Relaxed structures: HfTi3C2N2

One point defect at a time was put into HfTi3C2N2: Ti vacancy (next to 2 C and 4 N); Hf-on-Ti antisite (next to 4 C and 2 N). The perfect cell has 32 atoms. Its lattice was held, and the atoms relaxed.

A neutral Ti vacancy (next to 2 C and 4 N) in HfTi3C2N2 (P4/mmm), 32-atom cell, relaxed in r2SCAN (VASP):
{"group": "Immm", "cell": {"a": 8.697, "b": 8.777, "c": 8.777}, "sites": [["C", "4e", 0.2491, 0.5, 0.5], ["C", "4f", 0.2359, 0.5, 0], ["C", "8k", 0.25, 0.25, 0.25], ["Hf", "8n", 0.246, 0.2471, 0.5], ["N", "4g", 0, 0.2464, 0], ["N", "4h", 0, 0.2647, 0.5], ["N", "4i", 0, 0, 0.2368], ["N", "4j", 0, 0.5, 0.251], ["Ti", "2a", 0, 0, 0], ["Ti", "2b", 0, 0.5, 0.5], ["Ti", "2d", 0, 0.5, 0], ["Ti", "8l", 0, 0.2395, 0.2522], ["Ti", "8m", 0.2473, 0.5, 0.2473]]}

A neutral Ti vacancy (next to 2 C and 4 N) in HfTi3C2N2 (P4/mmm), 32-atom cell, relaxed in PBEsol (VASP):
{"group": "Immm", "cell": {"a": 8.64, "b": 8.71, "c": 8.71}, "sites": [["C", "4e", 0.2494, 0.5, 0.5], ["C", "4f", 0.2371, 0.5, 0], ["C", "8k", 0.25, 0.25, 0.25], ["Hf", "8n", 0.2464, 0.2474, 0.5], ["N", "4g", 0, 0.2468, 0], ["N", "4h", 0, 0.2637, 0.5], ["N", "4i", 0, 0, 0.2383], ["N", "4j", 0, 0.5, 0.2511], ["Ti", "2a", 0, 0, 0], ["Ti", "2b", 0, 0.5, 0.5], ["Ti", "2d", 0, 0.5, 0], ["Ti", "8l", 0, 0.2406, 0.2522], ["Ti", "8m", 0.2478, 0.5, 0.2478]]}

A neutral Hf-on-Ti antisite (next to 4 C and 2 N) in HfTi3C2N2 (P4/mmm), 32-atom cell, relaxed in r2SCAN (VASP):
{"group": "I4/mmm", "cell": {"a": 8.777, "c": 8.697}, "sites": [["C", "8i", 0, 0.2497, 0], ["C", "8j", 0, 0.2547, 0.5], ["Hf", "2b", 0, 0, 0.5], ["Hf", "8h", 0.2489, 0.2489, 0], ["N", "4d", 0, 0.5, 0.25], ["N", "4e", 0, 0, 0.2462], ["N", "8f", 0.25, 0.25, 0.25], ["Ti", "2a", 0, 0, 0], ["Ti", "4c", 0, 0.5, 0], ["Ti", "16n", 0, 0.2537, 0.249]]}

A neutral Hf-on-Ti antisite (next to 4 C and 2 N) in HfTi3C2N2 (P4/mmm), 32-atom cell, relaxed in PBEsol (VASP):
{"group": "I4/mmm", "cell": {"a": 8.71, "c": 8.64}, "sites": [["C", "8i", 0, 0.2498, 0], ["C", "8j", 0, 0.2553, 0.5], ["Hf", "2b", 0, 0, 0.5], ["Hf", "8h", 0.2489, 0.2489, 0], ["N", "4d", 0, 0.5, 0.25], ["N", "4e", 0, 0, 0.2457], ["N", "8f", 0.25, 0.25, 0.25], ["Ti", "2a", 0, 0, 0], ["Ti", "4c", 0, 0.5, 0], ["Ti", "16n", 0, 0.2534, 0.249]]}
